Relaxed structures: LaVO3

In LaVO3, one La atom in 6 was replaced by Zr or Nd. All runs used one cell of 30 atoms, in which the atoms and the lattice relaxed.

LaVO3 (R-3c), spin-polarized, not the ground state, relaxed in PBEsol:
{"group": "R-3c", "cell": {"a": 5.53, "c": 13.218}, "sites": [["La", "6a", 0, 0, 0.25], ["O", "18e", 0, 0.4349, 0.25], ["V", "6b", 0, 0, 0]]}

LaVO3 (R-3c), spin-polarized, not the ground state, relaxed in HSE06:
{"group": "R-3c", "cell": {"a": 5.557, "c": 13.552}, "sites": [["La", "6a", 0, 0, 0.25], ["O", "18e", 0, 0.4287, 0.25], ["V", "6b", 0, 0, 0]]}

Zr substituting for La in LaVO3 (R-3c), 1 in 6, spin-polarized, not the ground state, relaxed in PBEsol:
30
Lattice="-5.4598 0 -0.0002 2.7298 -4.7041 -0.0144 0.0004 0.0397 13.5412" pbc="T T T"
V -2.713 -4.642 0
O -4.013 -0.949 0.863
O -2.252 -2.955 0.956
La 0.049 -3.055 1.133
O -1.208 -0.355 1.563
V -2.751 -1.509 2.246
O 1.528 -2.828 3.183
O -3.608 0.008 3.38
Zr -0.231 0.008 3.38
O -1.202 -1.859 3.564
V -0.02 -3.179 4.5
O 1.523 -4.331 5.183
La -2.683 -1.631 5.614
O 0.476 -1.733 5.79
O -1.28 -3.743 5.884
V 0.017 -0.046 6.747
O -1.513 -0.895 7.614
O -3.112 -3.113 7.831
La -0.023 -3.135 7.907
O -4.23 -0.576 8.194
V -2.737 -1.549 9.002
O -1.232 -2.448 9.892
La -5.457 0.027 10.152
O -2.371 0.027 10.151
O -3.962 -2.201 10.395
V -0.007 -3.099 11.285
O -1.498 -4.076 12.094
La -2.755 -1.515 12.38
O -0.384 -1.534 12.454
O 1.22 -3.748 12.673
